Crystal record: Ca2LaYIr2Zn2 (C2)

Ca2LaYIr2Zn2 was derived from CaLaIrZn (Amm2) by replacing 50% of the La by Y in an ordered pattern.

Structure relaxed by r2SCAN in our DFT code. Also run on that structure: the hybrid HSEsol+SOC (our DFT code). Relaxed separately: the hybrid HSE06 (our DFT code) and PBEsol (our DFT code).

Computing times, on virtual CPUs of a shared AMD EPYC server
Method | k-points | One run
r2SCAN (our DFT code) | 5×5×5 | 3.4 min on 4 CPUs
r2SCAN (VASP) | 5×5×5 | not given
PBEsol (our DFT code) | 5×5×5 | 3.8 min on 1 CPU
OFR2 (VASP) | 5×5×5 | not given
r2SCAN+SOC (our DFT code) | 5×5×5 | 2.8 min on 8 CPUs
HSEsol+SOC (our DFT code) | 5×5×5 | 15 min on 16 CPUs
HSE06 (our DFT code) | 5×5×5 | 1.9 min on 12 CPUs
One run is the wall time to compute the 16-atom cell from scratch, at fixed geometry with those k-points, plus any analysis of its bands, orbitals and charges, which differs between methods.

HSE06 tends to make a metal's bands too wide and its moments too large, so a GGA is often nearer to measurement. HSEsol+SOC tends to make a metal's bands too wide and its moments too large, so a GGA is often nearer to measurement. HSEsol is HSE06's screened hybrid on PBEsol in place of PBE. The density of states is a broadened average over interpolated bands, and can be 20% or more from the value at the Fermi level itself.

Monoclinic, C2 (No. 5), with a = 9.181 Å, b = 11.247 Å, c = 8.217 Å, β = 116.5°
Ca 4c (0.002, 0.9980, 0.246), 2b (0, 0.4973, 1/2), 2a (0, 0.5009, 0)
Zn 4c (0.251, 0.0783, 0.120), 4c (0.249, 0.0827, 0.630)
Y 4c (0.249, 0.7805, 0.123)
La 4c (0.248, 0.2811, 0.372)
Ir 4c (0.500, 0.2181, 0.241), 2b (0, 0.2189, 1/2), 2a (0, 0.2182, 0)

Property | Method and value
Formation energy (eV/atom) | r2SCAN gives −0.539, HSE06 gives −0.499, PBEsol gives −0.446
Volume per atom (Å³) | r2SCAN gives 23.72, HSE06 gives 24.09, PBEsol gives 22.93
Density of states within 0.4 eV of E_F (states/eV per atom) | r2SCAN gives 0.60, HSE06 gives 0.51, PBEsol gives 0.63, HSEsol+SOC gives 0.52

It has no band gap in r2SCAN. It has none in HSEsol+SOC or HSE06 either.

At 0 K, the machine-learned potential SevenNet-l3i5 finds no imaginary vibration at the zone centre.